Computed properties of NaAuF2 (P63/mmc)

NaAuF2 was built from NaAgF2 (P63/mmc) by replacing Ag by Au.

How was it computed?
We optimised the atoms and lattice with plane-wave r2SCAN in VASP, keeping the symmetry. We then ran the hybrid HSE06 (VASP) on the result. For comparison we relaxed it with PBEsol (VASP).

Computing times, on virtual CPUs of a shared AMD EPYC server
Method | k-points | One run
r2SCAN (VASP) | 9×9×2 | 4 min on 1 CPU
PBEsol (VASP) | 9×9×2 | 91 s on 1 CPU
r2SCAN+rVV10 (VASP) | 9×9×2 | 5.2 min on 4 CPUs
TASK (VASP) | 9×9×2 | 3.9 min on 1 CPU
r2SCANh (VASP) | 5×5×1 | 11 min on 1 CPU
HSE06 (VASP) | 7×7×2 | 20 min on 16 CPUs
HSE06+BSE (VASP) | 10×10×3 | 24 min on 16 CPUs
One run is the wall time to compute the 8-atom cell from scratch, at fixed geometry with those k-points, plus any analysis of its bands, orbitals and charges, which differs between methods. Semilocal runs correct the energies, forces and stresses of HSE06 (VASP) for a coarse k-mesh, and a single run's time leaves them out. The time of a method with +BSE in its name includes its semilocal bands and screening, but not the run whose gap it borrows.

A machine-learned potential finds that this structure, once disturbed, distorts and gains at least 252 meV per atom. Optical values are for the mean permittivity over polarisations, from direct transitions, broadened by 0.1 eV or more, and lack excitons, local fields and phonons. They have a k-mesh of their own (20×20×4), which can leave them a few per cent off. For HSE06 they come from the transitions of r2SCAN, all moved by the difference between the direct gaps, which can jump by a few tenths of an eV where that gap changes its k-point or its bands. The onset of absorption is not the band gap. In tests on known crystals, it was typically 23% too low in PBEsol and 8% too low in r2SCAN, but 9% too high with the hybrid HSE06. The HSE06 k-mesh is coarse, which can put its gap about 0.05 eV off.

Where are the atoms?
The crystal is hexagonal (P63/mmc). Its primitive cell in POSCAR format:
NaAuF2
1.0
3.0681 0 0
-1.5341 2.6571 0
0 0 12.7723
F Na Au
4 2 2
Direct
0.3333 0.6667 0.6039
0.6667 0.3333 0.3961
0.6667 0.3333 0.1039
0.3333 0.6667 0.8961
0 0 0
0 0 0.5
0.3333 0.6667 0.25
0.6667 0.3333 0.75

What does the calculation predict?
Property | r2SCAN | HSE06 | PBEsol
Band gap (eV) | 0.39 | 1.53 | 0.00
Formation energy (eV/atom) | −1.676 | n/a | −1.427
Volume per atom (Å³) | 13.02 | n/a | 12.87
Onset of strong absorption (10 per μm), in eV | 2.35 | 3.54 | n/a

In r2SCAN the gap is indirect; the valence edge is mainly Au d; the conduction edge is mainly Au s and Au d. Local-orbital vdW-DF in the program SIESTA disagrees on the volume per atom, giving 14.80 Å³. Excitons were added by the Bethe-Salpeter equation (HSE06+BSE, in VASP), on r2SCAN bands moved rigidly to the gap of HSE06. In tests, such excitons' binding energies lay 10 to 90% above those of published calculations. The ions are held still. In a polar crystal their screening weakens the real binding, at times severalfold if it is well under 1 eV. In HSE06+BSE, the lowest direct exciton's binding energy is 0.67 eV. The binding energy counts from the smallest direct gap, and that exciton is dark or weak.

What is known of its stability?
At 0 K, PBEsol finds it unstable, with imaginary vibration at the zone centre (down to 89i cm⁻¹).